Relaxed structures: ZrTi2GeO8

Hydrostatic pressure was applied to ZrTi2GeO8. The atoms and the lattice relaxed at each pressure.

ZrTi2GeO8 (Cm), at 2.5 GPa, relaxed in r2SCAN (VASP):
{"group": "Cm", "cell": {"a": 10.575, "b": 3.796, "c": 7.554, "beta": 110.95}, "sites": [["Ge", "2a", 0.2604, 0.5, 0.131], ["O", "2a", 0.0389, 0.5, 0.5233], ["O", "2a", 0.0716, 0.5, 0.0333], ["O", "2a", 0.1962, 0, 0.5975], ["O", "2a", 0.2258, 0, 0.1119], ["O", "2a", 0.2875, 0.5, 0.3924], ["O", "2a", 0.2875, 0.5, 0.8946], ["O", "2a", 0.4426, 0.5, 0.7142], ["O", "2a", 0.4487, 0.5, 0.2314], ["Ti", "2a", 0.2392, 0.5, 0.6188], ["Ti", "2a", 0.4948, 0.5, 0.5015], ["Zr", "2a", 0.0067, 0, 0]]}

ZrTi2GeO8 (Cm), at 2.5 GPa, relaxed in PBEsol (VASP):
{"group": "Cm", "cell": {"a": 10.584, "b": 3.785, "c": 7.53, "beta": 110.85}, "sites": [["Ge", "2a", 0.2605, 0.5, 0.1315], ["O", "2a", 0.0395, 0.5, 0.5239], ["O", "2a", 0.0713, 0.5, 0.033], ["O", "2a", 0.196, 0, 0.5972], ["O", "2a", 0.2241, 0, 0.1111], ["O", "2a", 0.2882, 0.5, 0.8939], ["O", "2a", 0.2885, 0.5, 0.3939], ["O", "2a", 0.4422, 0.5, 0.7137], ["O", "2a", 0.4489, 0.5, 0.2317], ["Ti", "2a", 0.2391, 0.5, 0.6186], ["Ti", "2a", 0.4957, 0.5, 0.5023], ["Zr", "2a", 0.0061, 0, 0.9992]]}

ZrTi2GeO8 (Cm), at 5 GPa, relaxed in r2SCAN (VASP):
{"group": "Cm", "cell": {"a": 10.513, "b": 3.784, "c": 7.533, "beta": 111.02}, "sites": [["Ge", "2a", 0.2606, 0.5, 0.1311], ["O", "2a", 0.038, 0.5, 0.5231], ["O", "2a", 0.0713, 0.5, 0.0328], ["O", "2a", 0.1968, 0, 0.5978], ["O", "2a", 0.2269, 0, 0.1124], ["O", "2a", 0.2867, 0.5, 0.3918], ["O", "2a", 0.2868, 0.5, 0.8943], ["O", "2a", 0.4427, 0.5, 0.7144], ["O", "2a", 0.4496, 0.5, 0.2319], ["Ti", "2a", 0.2391, 0.5, 0.6187], ["Ti", "2a", 0.4948, 0.5, 0.5016], ["Zr", "2a", 0.0067, 0, 0]]}

ZrTi2GeO8 (Cm), at 5 GPa, relaxed in PBEsol (VASP):
{"group": "Cm", "cell": {"a": 10.519, "b": 3.773, "c": 7.509, "beta": 110.93}, "sites": [["Ge", "2a", 0.2607, 0.5, 0.1315], ["O", "2a", 0.0386, 0.5, 0.5238], ["O", "2a", 0.0709, 0.5, 0.0325], ["O", "2a", 0.1967, 0, 0.5975], ["O", "2a", 0.2251, 0, 0.1115], ["O", "2a", 0.2873, 0.5, 0.8936], ["O", "2a", 0.2876, 0.5, 0.3933], ["O", "2a", 0.4424, 0.5, 0.7139], ["O", "2a", 0.4498, 0.5, 0.2323], ["Ti", "2a", 0.239, 0.5, 0.6185], ["Ti", "2a", 0.4958, 0.5, 0.5024], ["Zr", "2a", 0.006, 0, 0.9992]]}

ZrTi2GeO8 (Cm), at 10 GPa, relaxed in r2SCAN (VASP):
{"group": "Cm", "cell": {"a": 10.391, "b": 3.764, "c": 7.497, "beta": 111.18}, "sites": [["Ge", "2a", 0.261, 0.5, 0.1312], ["O", "2a", 0.0362, 0.5, 0.5228], ["O", "2a", 0.0706, 0.5, 0.0319], ["O", "2a", 0.1981, 0, 0.5986], ["O", "2a", 0.2289, 0, 0.1132], ["O", "2a", 0.285, 0.5, 0.3907], ["O", "2a", 0.2852, 0.5, 0.8937], ["O", "2a", 0.4432, 0.5, 0.7147], ["O", "2a", 0.4515, 0.5, 0.233], ["Ti", "2a", 0.2389, 0.5, 0.6185], ["Ti", "2a", 0.4948, 0.5, 0.5017], ["Zr", "2a", 0.0067, 0, 0]]}

ZrTi2GeO8 (Cm), at 10 GPa, relaxed in PBEsol (VASP):
{"group": "Cm", "cell": {"a": 10.387, "b": 3.754, "c": 7.473, "beta": 111.11}, "sites": [["Ge", "2a", 0.2611, 0.5, 0.1316], ["O", "2a", 0.0366, 0.5, 0.5236], ["O", "2a", 0.0701, 0.5, 0.0316], ["O", "2a", 0.1982, 0, 0.5982], ["O", "2a", 0.2274, 0, 0.1124], ["O", "2a", 0.2855, 0.5, 0.893], ["O", "2a", 0.2858, 0.5, 0.392], ["O", "2a", 0.4429, 0.5, 0.7142], ["O", "2a", 0.4518, 0.5, 0.2334], ["Ti", "2a", 0.2389, 0.5, 0.6182], ["Ti", "2a", 0.4958, 0.5, 0.5026], ["Zr", "2a", 0.006, 0, 0.9992]]}
